Crystal record: Ti8Mo4NiRh3 (Pm-3m)

This crystal was built from Ti2MoCo (Fm-3m) by replacing Co by Ni, then replacing 75% of the Ni by Rh in an ordered pattern.

How was it computed?
VASP relaxed the cell in r2SCAN, with PBE PAW potentials (Ti_sv, Ni, Mo_sv, Rh_pv), a 450 eV cutoff, Gaussian smearing of 0.1 eV. A copy was also relaxed with PBEsol (VASP) and the machine-learned potential PET-OMat-S.

Computing times, on virtual CPUs of a shared AMD EPYC server
Method | k-points | One run
r2SCAN (VASP) | 5×5×5 | not given
r2SCAN (GPAW) | 5×5×5 | 18 min on 8 CPUs
PBEsol (VASP) | 5×5×5 | not given
MS-PBEl (VASP) | 5×5×5 | not given
PET-OMat-S | n/a | under 1 s on 1 CPU
One run is the wall time to compute the 16-atom cell from scratch, at fixed geometry with those k-points, plus any analysis of its bands, orbitals and charges, which differs between methods.

The properties listed below are for a state with no moment on Ni. The density of states is a broadened average over interpolated bands, and can be 20% or more from the value at the Fermi level itself.

Where are the atoms?
data_Ti8Mo4NiRh3
_symmetry_space_group_name_H-M 'Pm-3m'
_symmetry_Int_Tables_number 221
_cell_length_a 6.197
_cell_length_b 6.197
_cell_length_c 6.197
_cell_angle_alpha 90
_cell_angle_beta 90
_cell_angle_gamma 90
loop_
_atom_site_label
_atom_site_fract_x
_atom_site_fract_y
_atom_site_fract_z
Ti1 0.2501 0.2501 0.2501
Ni1 0.5 0.5 0.5
Rh1 0 0 0.5
Mo1 0 0 0
Mo2 0 0.5 0.5

What does the calculation predict?
Formation energy (eV/atom): r2SCAN gives −0.485, PBEsol gives −0.471, PET-OMat-S gives −0.450
Volume per atom (Å³): r2SCAN gives 14.87, PBEsol gives 14.49, PET-OMat-S gives 15.05
Bulk modulus (GPa): PET-OMat-S gives 178
Density of states within 0.4 eV of E_F (states/eV per atom): r2SCAN gives 0.71, PBEsol gives 0.73

It has no band gap in r2SCAN, and the states at the Fermi level are mainly Ti d and Mo d.

What is known of its stability?
At 0 K, PET-OMat-S finds no imaginary vibration at the zone centre. Its r2SCAN energy of mixing from Ti2MoNi and Ti2MoRh in the Fm-3m structure is −4 meV/atom.